Computed properties of BAl2PAs2 (Immm)

BAl2PAs2 was modelled from GaAl2PAs2 (Immm; itself made from AlAs by substitution) by replacing Ga by B.

r2SCAN: meta-GGA DFT (our DFT code), gave the structure
HSE06: hybrid DFT (our DFT code), relaxed for itself
PBEsol: plane-wave DFT (our DFT code), relaxed for itself
PET-OMat-S: machine-learned potential, relaxed for itself

Computing times, on virtual CPUs of a shared AMD EPYC server
Method | k-points | One run
r2SCAN (our DFT code) | 11×11×11 | 90 s on 1 CPU
PBEsol (our DFT code) | 11×11×11 | 40 s on 1 CPU
r2SCAN+SOC (our DFT code) | 11×11×11 | 69 s on 2 CPUs
HSE06 (our DFT code) | 9×9×9 | 43 s on 6 CPUs
PET-OMat-S | n/a | under 1 s on 1 CPU
One run is the wall time to compute the 6-atom cell from scratch, at fixed geometry with those k-points, plus any analysis of its bands, orbitals and charges, which differs between methods.

A machine-learned potential finds that this structure, once disturbed, distorts and gains at least 383 meV per atom. The formation energy's elemental references include orthorhombic P. HSE06 tends to make a metal's bands too wide and its moments too large, so a GGA is often nearer to measurement. The density of states is a broadened average over interpolated bands, and can be 20% or more from the value at the Fermi level itself.

Property | r2SCAN | HSE06 | PBEsol | PET-OMat-S
Formation energy (eV/atom) | 0.239 | 0.246 | 0.201 | 0.242
Volume per atom (Å³) | 15.89 | 15.76 | 15.59 | 16.09
Bulk modulus (GPa) | n/a | n/a | 95 | n/a
Density of states at E_F (states/eV per atom) | 0.36 | 0.29 | 0.39 | n/a
Shear modulus (GPa) | n/a | n/a | 33 | n/a
Debye temperature from elasticity (K) | n/a | n/a | 368 | n/a
Highest phonon at Γ (cm⁻¹) | 363 | 368 | 356 | 337

It has no band gap in r2SCAN. It has none in HSE06 either. RPA@r2SCAN in the program VASP has no result, as it didn't converge within the allowed steps.

At 0 K, r2SCAN finds it unstable, with imaginary vibration at the zone centre (down to 493i cm⁻¹). In r2SCAN it is unstable against its elements.

The crystal is orthorhombic (Immm). Its primitive cell in POSCAR format:
BAl2PAs2
1.0
-3.3927 0 0
0 5.224 0
1.6963 -2.612 -5.3784
Al P B As
2 1 1 2
Direct
0.342 0.842 0.6839
0.658 0.158 0.3161
0 0 0
0 0.5 0
0.3558 0.3558 0.7116
0.6442 0.6442 0.2884